Relaxed structures: Ca6Se3S2

In Ca6Se3S2, every S atom was replaced by O or Te. Each began in the structure of Ca6Se3S2, and the atoms and the lattice relaxed within its symmetry.

Ca6Se3S2 (C2/m), relaxed in MS0 (VASP):
{"group": "C2/m", "cell": {"a": 7.145, "b": 12.432, "c": 7.156, "beta": 109.16}, "sites": [["Ca", "4i", 0.236, 0.5, 0.2496], ["Ca", "8j", 0.2456, 0.3326, 0.7551], ["S", "4g", 0, 0.3329, 0], ["Se", "2a", 0, 0, 0], ["Se", "4h", 0, 0.1655, 0.5]]}

Ca6Se3O2 (C2/m), relaxed in PBEsol (our DFT code):
{"group": "C2/m", "cell": {"a": 6.531, "b": 11.697, "c": 6.639, "beta": 107.0}, "sites": [["Ca", "4i", 0.198, 0.5, 0.2375], ["Ca", "8j", 0.2427, 0.3186, 0.7843], ["O", "4g", 0, 0.3289, 0], ["Se", "2a", 0, 0, 0], ["Se", "4h", 0, 0.1585, 0.5]]}

Ca6Te2Se3 (C2/m), relaxed in PBEsol (our DFT code):
{"group": "C2/m", "cell": {"a": 7.387, "b": 12.659, "c": 7.336, "beta": 109.99}, "sites": [["Ca", "4i", 0.2314, 0, 0.7436], ["Ca", "8j", 0.2476, 0.3409, 0.7345], ["Se", "2a", 0, 0, 0], ["Se", "4h", 0, 0.1686, 0.5], ["Te", "4g", 0, 0.3319, 0]]}

Ca6Te2Se3 (C2/m), relaxed in r2SCAN (our DFT code):
{"group": "C2/m", "cell": {"a": 7.479, "b": 12.821, "c": 7.422, "beta": 109.95}, "sites": [["Ca", "4i", 0.2315, 0, 0.7438], ["Ca", "8j", 0.2482, 0.3405, 0.7351], ["Se", "2a", 0, 0, 0], ["Se", "4h", 0, 0.1682, 0.5], ["Te", "4g", 0, 0.3324, 0]]}

Ca6Te2Se3 (C2/m), relaxed in MS0 (VASP):
{"group": "C2/m", "cell": {"a": 7.524, "b": 12.894, "c": 7.475, "beta": 109.94}, "sites": [["Ca", "4i", 0.2317, 0, 0.7435], ["Ca", "8j", 0.2482, 0.341, 0.7356], ["Se", "2a", 0, 0, 0], ["Se", "4h", 0, 0.1683, 0.5], ["Te", "4g", 0, 0.3324, 0]]}

Ca6Te2Se3 (C2/m), relaxed in LDA (CP2K):
{"group": "C2/m", "cell": {"a": 7.325, "b": 12.548, "c": 7.265, "beta": 110.0}, "sites": [["Ca", "4i", 0.2326, 0, 0.7437], ["Ca", "8j", 0.2469, 0.3412, 0.734], ["Se", "2a", 0, 0, 0], ["Se", "4h", 0, 0.1686, 0.5], ["Te", "4g", 0, 0.3316, 0]]}
